Relaxed structures: Pd2Sn

In Pd2Sn, one Sn atom in 8 was replaced by Al, Ga or Bi. All runs used one cell of 24 atoms, in which the atoms and the lattice relaxed.

Pd2Sn (Pnma), relaxed in r2SCAN:
{"group": "Pnma", "cell": {"a": 5.703, "b": 4.338, "c": 8.15}, "sites": [["Pd", "4c", 0.0468, 0.25, 0.2086], ["Pd", "4c", 0.1724, 0.25, 0.5608], ["Sn", "4c", 0.2053, 0.25, 0.8888]]}

Pd2Sn (Pnma), relaxed in HSE06:
{"group": "Pnma", "cell": {"a": 5.705, "b": 4.323, "c": 8.136}, "sites": [["Pd", "4c", 0.0466, 0.25, 0.2076], ["Pd", "4c", 0.1719, 0.25, 0.5611], ["Sn", "4c", 0.2059, 0.25, 0.8887]]}

Al substituting for Sn in Pd2Sn (Pnma), 1 in 8, relaxed in r2SCAN:
24
Lattice="-5.7003 4.2805 0.0141 5.7003 4.2805 -0.0141 0.0208 -4.2805 -8.1206" pbc="T T T"
Pd 3.838 1.07 -7.624
Pd -1.82 1.07 -7.509
Sn -4.479 1.07 -7.201
Sn 1.181 1.07 -7.216
Pd -0.258 -1.074 -6.402
Pd -0.258 3.214 -6.402
Pd -3.071 3.159 -5.73
Pd 2.63 3.262 -5.744
Sn 4.034 1.07 -4.956
Al -1.718 1.07 -4.943
Pd 0.809 1.07 -4.603
Pd 0.989 5.351 -4.565
Pd -1.001 -0.999 -3.599
Pd -1.001 3.14 -3.599
Sn -4.022 3.237 -3.172
Sn 1.678 3.184 -3.187
Pd -2.563 1.07 -2.413
Pd -2.534 5.351 -2.343
Pd 0.297 1.07 -1.696
Pd 0.303 5.351 -1.701
Sn -1.151 3.219 -0.907
Sn 4.549 3.201 -0.921
Pd -3.792 3.208 -0.493
Pd 1.908 3.213 -0.507

Al substituting for Sn in Pd2Sn (Pnma), 1 in 8, relaxed in PBEsol:
24
Lattice="-5.6254 4.2627 0.0162 5.6254 4.2627 -0.0162 0.0236 -4.2627 -8.0845" pbc="T T T"
Pd 3.805 1.066 -7.588
Pd -1.799 1.066 -7.477
Sn -4.449 1.066 -7.177
Sn 1.155 1.066 -7.193
Pd -0.261 -1.064 -6.348
Pd -0.261 3.195 -6.348
Pd -3.041 3.15 -5.73
Pd 2.584 3.244 -5.747
Al -1.711 1.066 -4.915
Sn 3.956 1.066 -4.925
Pd 0.82 1.066 -4.583
Pd 0.982 5.328 -4.551
Pd -0.992 -0.996 -3.579
Pd -0.992 3.128 -3.579
Sn -3.947 3.22 -3.163
Sn 1.678 3.174 -3.179
Pd -2.518 1.066 -2.368
Pd -2.492 5.328 -2.301
Pd 0.303 1.066 -1.717
Pd 0.312 5.328 -1.723
Sn -1.115 3.208 -0.895
Sn 4.511 3.186 -0.912
Pd -3.748 3.195 -0.491
Pd 1.877 3.199 -0.507

Al substituting for Sn in Pd2Sn (Pnma), 1 in 8, relaxed in HSE06:
24
Lattice="-5.7102 4.2644 0.013 5.7102 4.2644 -0.013 0.0192 -4.2644 -8.1058" pbc="T T T"
Pd 3.835 1.066 -7.606
Pd -1.823 1.066 -7.499
Sn -4.475 1.066 -7.187
Sn 1.183 1.066 -7.2
Pd -0.257 -1.078 -6.406
Pd -0.257 3.21 -6.406
Pd -3.079 3.138 -5.707
Pd 2.631 3.259 -5.72
Sn 4.029 1.066 -4.952
Al -1.693 1.066 -4.935
Pd 0.833 1.066 -4.594
Pd 0.96 5.33 -4.559
Pd -0.997 -1.002 -3.59
Pd -0.997 3.134 -3.59
Sn -4.039 3.218 -3.162
Sn 1.671 3.179 -3.175
Pd -2.569 1.066 -2.419
Pd -2.545 5.33 -2.351
Pd 0.298 1.066 -1.679
Pd 0.298 5.33 -1.685
Sn -1.16 3.204 -0.91
Sn 4.55 3.193 -0.923
Pd -3.793 3.193 -0.494
Pd 1.917 3.203 -0.507

Ga substituting for Sn in Pd2Sn (Pnma), 1 in 8, relaxed in r2SCAN:
24
Lattice="-5.7153 4.2768 0.0181 5.7153 4.2768 -0.0181 0.0266 -4.2768 -8.1225" pbc="T T T"
Pd 3.848 1.069 -7.633
Pd -1.812 1.069 -7.517
Sn -4.478 1.069 -7.201
Sn 1.194 1.069 -7.216
Pd -0.248 -1.086 -6.415
Pd -0.248 3.225 -6.415
Pd -3.082 3.14 -5.72
Pd 2.634 3.276 -5.738
Sn 4.013 1.069 -4.964
Ga -1.679 1.069 -4.944
Pd 0.864 1.069 -4.601
Pd 0.937 5.346 -4.569
Pd -0.997 -1.005 -3.596
Pd -0.997 3.144 -3.596
Sn -4.04 3.223 -3.164
Sn 1.676 3.192 -3.182
Pd -2.568 1.069 -2.414
Pd -2.545 5.346 -2.343
Pd 0.303 1.069 -1.691
Pd 0.301 5.346 -1.699
Sn -1.156 3.216 -0.91
Sn 4.559 3.2 -0.928
Pd -3.795 3.202 -0.489
Pd 1.92 3.214 -0.507

Ga substituting for Sn in Pd2Sn (Pnma), 1 in 8, relaxed in PBEsol:
24
Lattice="-5.637 4.2596 0.0199 5.637 4.2596 -0.0199 0.0289 -4.2596 -8.0851" pbc="T T T"
Pd 3.812 1.065 -7.597
Pd -1.788 1.065 -7.48
Sn -4.445 1.065 -7.176
Sn 1.164 1.065 -7.192
Pd -0.252 -1.077 -6.358
Pd -0.252 3.207 -6.358
Pd -3.048 3.137 -5.721
Pd 2.589 3.252 -5.741
Ga -1.687 1.065 -4.913
Sn 3.946 1.065 -4.932
Pd 0.856 1.065 -4.583
Pd 0.947 5.324 -4.553
Pd -0.99 -1.001 -3.576
Pd -0.99 3.131 -3.576
Sn -3.962 3.211 -3.156
Sn 1.675 3.178 -3.175
Pd -2.522 1.065 -2.37
Pd -2.498 5.324 -2.302
Pd 0.308 1.065 -1.713
Pd 0.311 5.324 -1.721
Sn -1.118 3.205 -0.898
Sn 4.519 3.184 -0.918
Pd -3.75 3.19 -0.487
Pd 1.887 3.2 -0.507

Ga substituting for Sn in Pd2Sn (Pnma), 1 in 8, relaxed in HSE06:
24
Lattice="-5.7196 4.2639 0.0146 5.7196 4.2639 -0.0146 0.0217 -4.2639 -8.1102" pbc="T T T"
Pd 3.839 1.066 -7.615
Pd -1.819 1.066 -7.515
Sn -4.475 1.066 -7.19
Sn 1.19 1.066 -7.202
Pd -0.252 -1.088 -6.418
Pd -0.252 3.22 -6.418
Pd -3.092 3.138 -5.706
Pd 2.627 3.258 -5.721
Sn 4.021 1.066 -4.957
Ga -1.676 1.066 -4.939
Pd 0.872 1.066 -4.592
Pd 0.934 5.33 -4.563
Pd -0.993 -1.01 -3.586
Pd -0.993 3.142 -3.586
Sn -4.049 3.211 -3.158
Sn 1.67 3.185 -3.173
Pd -2.573 1.066 -2.415
Pd -2.554 5.33 -2.354
Pd 0.301 1.066 -1.675
Pd 0.296 5.33 -1.685
Sn -1.164 3.203 -0.912
Sn 4.555 3.193 -0.926
Pd -3.797 3.191 -0.492
Pd 1.923 3.205 -0.507

Bi substituting for Sn in Pd2Sn (Pnma), 1 in 8, relaxed in r2SCAN:
24
Lattice="-5.7057 4.3742 -0.0012 5.7057 4.3742 0.0012 -0.0018 -4.3742 -8.1931" pbc="T T T"
Pd -1.862 1.094 -7.772
Pd 3.815 1.094 -7.7
Sn -4.517 1.094 -7.285
Sn 1.154 1.094 -7.272
Pd -0.267 -1.136 -6.512
Pd -0.267 3.324 -6.512
Pd 2.555 -1.055 -5.83
Pd 2.555 3.242 -5.83
Bi -1.646 1.094 -5.008
Sn 4.012 1.094 -5.024
Pd 1.091 1.094 -4.557
Pd 0.958 5.468 -4.59
Pd -0.978 -1.152 -3.568
Pd -0.978 3.339 -3.568
Sn -4.018 3.259 -3.179
Sn 1.688 3.302 -3.178
Pd -2.611 5.468 -2.393
Pd -2.602 1.094 -2.329
Pd 0.264 1.094 -1.7
Pd 0.257 5.468 -1.696
Sn -1.172 3.266 -0.908
Sn 4.534 3.295 -0.907
Pd -3.847 3.279 -0.5
Pd 1.859 3.282 -0.499

Bi substituting for Sn in Pd2Sn (Pnma), 1 in 8, relaxed in PBEsol:
24
Lattice="-5.6367 4.3431 -0.0064 5.6367 4.3431 0.0064 -0.0093 -4.3431 -8.1625" pbc="T T T"
Pd -1.84 1.086 -7.746
Pd 3.759 1.086 -7.657
Sn -4.485 1.086 -7.268
Sn 1.103 1.086 -7.247
Pd -0.289 -1.129 -6.458
Pd -0.289 3.3 -6.458
Pd 2.504 -1.044 -5.84
Pd 2.504 3.215 -5.84
Bi -1.66 1.086 -4.986
Sn 3.941 1.086 -4.993
Pd 0.946 5.429 -4.575
Pd 1.066 1.086 -4.536
Pd -0.963 -1.141 -3.552
Pd -0.963 3.312 -3.552
Sn -3.942 3.234 -3.18
Sn 1.695 3.281 -3.173
Pd -2.566 5.429 -2.367
Pd -2.555 1.086 -2.285
Pd 0.274 1.086 -1.721
Pd 0.265 5.429 -1.716
Sn -1.137 3.239 -0.899
Sn 4.499 3.275 -0.892
Pd -3.807 3.255 -0.508
Pd 1.83 3.259 -0.502

Bi substituting for Sn in Pd2Sn (Pnma), 1 in 8, relaxed in HSE06:
24
Lattice="-5.7027 4.365 -0.0002 5.7027 4.365 0.0002 -0.0004 -4.365 -8.1657" pbc="T T T"
Pd -1.878 1.091 -7.732
Pd 3.836 1.091 -7.68
Sn -4.533 1.091 -7.257
Sn 1.182 1.091 -7.253
Pd -0.262 -1.113 -6.492
Pd -0.262 3.295 -6.492
Pd 2.563 -1.061 -5.791
Pd 2.563 3.243 -5.791
Bi -1.647 1.091 -4.996
Sn 4.017 1.091 -5.009
Pd 1.077 1.091 -4.55
Pd 0.964 5.456 -4.574
Pd -0.979 -1.138 -3.563
Pd -0.979 3.321 -3.563
Sn -4.023 3.257 -3.162
Sn 1.68 3.29 -3.162
Pd 3.095 1.091 -2.397
Pd -2.6 1.091 -2.348
Pd 0.258 1.091 -1.694
Pd 0.257 5.456 -1.679
Sn -1.175 3.267 -0.907
Sn 4.528 3.28 -0.907
Pd -3.843 3.277 -0.494
Pd 1.86 3.271 -0.494
